Relaxed structures: MoIr2Co

In MoIr2Co, one Co atom in 8 was replaced by Ni or Rh. All runs used one cell of 32 atoms, in which the atoms and the lattice relaxed.

MoIr2Co (Cmcm), relaxed in r2SCAN+rVV10:
{"group": "Cmcm", "cell": {"a": 5.388, "b": 9.271, "c": 4.267}, "sites": [["Co", "4c", 0, 0.3352, 0.25], ["Ir", "8g", 0.2442, 0.4131, 0.75], ["Mo", "4c", 0, 0.1699, 0.75]]}

MoIr2Co (Cmcm), relaxed in HSE06:
{"group": "Cmcm", "cell": {"a": 5.378, "b": 9.235, "c": 4.25}, "sites": [["Co", "4c", 0, 0.3369, 0.25], ["Ir", "8g", 0.2445, 0.4124, 0.75], ["Mo", "4c", 0, 0.1698, 0.75]]}

Ni substituting for Co in MoIr2Co (Cmcm), 1 in 8, relaxed in r2SCAN:
{"group": "Fmm2", "cell": {"a": 8.561, "b": 10.811, "c": 18.588}, "sites": [["Co", "4a", 0, 0, 0.2925], ["Co", "8b", 0.25, 0.25, 0.2074], ["Co", "8c", 0, 0.2499, 0.0426], ["Co", "8d", 0.2497, 0, 0.9572], ["Ir", "8c", 0, 0.122, 0.4189], ["Ir", "8c", 0, 0.1226, 0.9192], ["Ir", "8c", 0, 0.1277, 0.1686], ["Ir", "8c", 0, 0.1286, 0.668], ["Ir", "16e", 0.2487, 0.1225, 0.3312], ["Ir", "16e", 0.2499, 0.1279, 0.0815], ["Mo", "4a", 0, 0, 0.0402], ["Mo", "4a", 0, 0, 0.5401], ["Mo", "8b", 0.25, 0.25, 0.46], ["Mo", "8c", 0, 0.2497, 0.2902], ["Mo", "8d", 0.2492, 0, 0.2099], ["Ni", "4a", 0, 0, 0.7924]]}

Ni substituting for Co in MoIr2Co (Cmcm), 1 in 8, relaxed in PBEsol:
{"group": "Fmm2", "cell": {"a": 8.527, "b": 10.761, "c": 18.526}, "sites": [["Co", "4a", 0, 0, 0.2921], ["Co", "8b", 0.25, 0.25, 0.2078], ["Co", "8c", 0, 0.25, 0.0423], ["Co", "8d", 0.2498, 0, 0.9576], ["Ir", "8c", 0, 0.1221, 0.4186], ["Ir", "8c", 0, 0.1226, 0.9189], ["Ir", "8c", 0, 0.1277, 0.1684], ["Ir", "8c", 0, 0.1285, 0.6678], ["Ir", "16e", 0.2488, 0.1225, 0.3315], ["Ir", "16e", 0.2499, 0.1278, 0.0817], ["Mo", "4a", 0, 0, 0.0403], ["Mo", "4a", 0, 0, 0.5402], ["Mo", "8b", 0.25, 0.25, 0.4599], ["Mo", "8c", 0, 0.2496, 0.2903], ["Mo", "8d", 0.2491, 0, 0.2097], ["Ni", "4a", 0, 0, 0.7922]]}

Ni substituting for Co in MoIr2Co (Cmcm), 1 in 8, relaxed in r2SCAN+rVV10:
{"group": "Fmm2", "cell": {"a": 8.541, "b": 10.783, "c": 18.539}, "sites": [["Co", "4a", 0, 0, 0.2924], ["Co", "8b", 0.25, 0.25, 0.2074], ["Co", "8c", 0, 0.2499, 0.0426], ["Co", "8d", 0.2497, 0, 0.9572], ["Ir", "8c", 0, 0.122, 0.4188], ["Ir", "8c", 0, 0.1226, 0.9191], ["Ir", "8c", 0, 0.1278, 0.1686], ["Ir", "8c", 0, 0.1285, 0.668], ["Ir", "16e", 0.2488, 0.1225, 0.3313], ["Ir", "16e", 0.2499, 0.1279, 0.0816], ["Mo", "4a", 0, 0, 0.0402], ["Mo", "4a", 0, 0, 0.5402], ["Mo", "8b", 0.25, 0.25, 0.4599], ["Mo", "8c", 0, 0.2497, 0.2902], ["Mo", "8d", 0.2492, 0, 0.2098], ["Ni", "4a", 0, 0, 0.7924]]}

Ni substituting for Co in MoIr2Co (Cmcm), 1 in 8, relaxed in HSE06:
{"group": "Fmm2", "cell": {"a": 8.507, "b": 10.764, "c": 18.478}, "sites": [["Co", "4a", 0, 0, 0.2934], ["Co", "8b", 0.25, 0.25, 0.2068], ["Co", "8c", 0, 0.2492, 0.0436], ["Co", "8d", 0.2499, 0, 0.4559], ["Ir", "8c", 0, 0.1217, 0.4191], ["Ir", "8c", 0, 0.1231, 0.92], ["Ir", "8c", 0, 0.1275, 0.1692], ["Ir", "8c", 0, 0.1289, 0.6677], ["Ir", "16e", 0.2483, 0.1232, 0.3307], ["Ir", "16e", 0.2496, 0.128, 0.0815], ["Mo", "4a", 0, 0, 0.0403], ["Mo", "4a", 0, 0, 0.5402], ["Mo", "8b", 0.25, 0.25, 0.4601], ["Mo", "8c", 0, 0.25, 0.7903], ["Mo", "8d", 0.2498, 0, 0.71], ["Ni", "4a", 0, 0, 0.792]]}

Rh substituting for Co in MoIr2Co (Cmcm), 1 in 8, relaxed in r2SCAN:
{"group": "Fmm2", "cell": {"a": 8.582, "b": 10.827, "c": 18.641}, "sites": [["Co", "4a", 0, 0, 0.2928], ["Co", "8b", 0.25, 0.25, 0.2073], ["Co", "8c", 0, 0.2498, 0.5425], ["Co", "8d", 0.2492, 0, 0.4578], ["Ir", "8c", 0, 0.1224, 0.4192], ["Ir", "8c", 0, 0.1232, 0.9194], ["Ir", "8c", 0, 0.1282, 0.168], ["Ir", "8c", 0, 0.1288, 0.6671], ["Ir", "16e", 0.2467, 0.1231, 0.3322], ["Ir", "16e", 0.2496, 0.1279, 0.0814], ["Mo", "4a", 0, 0, 0.0399], ["Mo", "4a", 0, 0, 0.5403], ["Mo", "8b", 0.25, 0.25, 0.4601], ["Mo", "8c", 0, 0.2479, 0.2898], ["Mo", "8d", 0.2478, 0, 0.209], ["Rh", "4a", 0, 0, 0.7925]]}

Rh substituting for Co in MoIr2Co (Cmcm), 1 in 8, relaxed in PBEsol:
{"group": "Fmm2", "cell": {"a": 8.549, "b": 10.776, "c": 18.577}, "sites": [["Co", "4a", 0, 0, 0.2924], ["Co", "8b", 0.25, 0.25, 0.2077], ["Co", "8c", 0, 0.2498, 0.5422], ["Co", "8d", 0.2493, 0, 0.4581], ["Ir", "8c", 0, 0.1224, 0.4189], ["Ir", "8c", 0, 0.1232, 0.9191], ["Ir", "8c", 0, 0.1282, 0.1678], ["Ir", "8c", 0, 0.1287, 0.667], ["Ir", "16e", 0.247, 0.1231, 0.3324], ["Ir", "16e", 0.2497, 0.1278, 0.0816], ["Mo", "4a", 0, 0, 0.04], ["Mo", "4a", 0, 0, 0.5404], ["Mo", "8b", 0.25, 0.25, 0.46], ["Mo", "8c", 0, 0.2479, 0.2899], ["Mo", "8d", 0.2478, 0, 0.2089], ["Rh", "4a", 0, 0, 0.7923]]}

Rh substituting for Co in MoIr2Co (Cmcm), 1 in 8, relaxed in r2SCAN+rVV10:
{"group": "Fmm2", "cell": {"a": 8.562, "b": 10.798, "c": 18.592}, "sites": [["Co", "4a", 0, 0, 0.2928], ["Co", "8b", 0.25, 0.25, 0.2073], ["Co", "8c", 0, 0.2498, 0.5425], ["Co", "8d", 0.2492, 0, 0.4578], ["Ir", "8c", 0, 0.1224, 0.4191], ["Ir", "8c", 0, 0.1232, 0.9194], ["Ir", "8c", 0, 0.1282, 0.1679], ["Ir", "8c", 0, 0.1288, 0.6671], ["Ir", "16e", 0.2467, 0.1231, 0.3322], ["Ir", "16e", 0.2496, 0.1279, 0.0814], ["Mo", "4a", 0, 0, 0.0399], ["Mo", "4a", 0, 0, 0.5403], ["Mo", "8b", 0.25, 0.25, 0.4601], ["Mo", "8c", 0, 0.2479, 0.2898], ["Mo", "8d", 0.2478, 0, 0.2089], ["Rh", "4a", 0, 0, 0.7925]]}

Rh substituting for Co in MoIr2Co (Cmcm), 1 in 8, relaxed in HSE06:
{"group": "Fmm2", "cell": {"a": 8.528, "b": 10.778, "c": 18.527}, "sites": [["Co", "4a", 0, 0, 0.2945], ["Co", "8b", 0.25, 0.25, 0.2061], ["Co", "8c", 0, 0.2499, 0.5432], ["Co", "8d", 0.2486, 0, 0.457], ["Ir", "8c", 0, 0.1228, 0.4199], ["Ir", "8c", 0, 0.1234, 0.9198], ["Ir", "8c", 0, 0.1285, 0.6677], ["Ir", "8c", 0, 0.1287, 0.1676], ["Ir", "16e", 0.2459, 0.123, 0.3321], ["Ir", "16e", 0.2499, 0.1277, 0.081], ["Mo", "4a", 0, 0, 0.04], ["Mo", "4a", 0, 0, 0.5405], ["Mo", "8b", 0.25, 0.25, 0.46], ["Mo", "8c", 0, 0.2475, 0.2898], ["Mo", "8d", 0.2479, 0, 0.209], ["Rh", "4a", 0, 0, 0.7926]]}
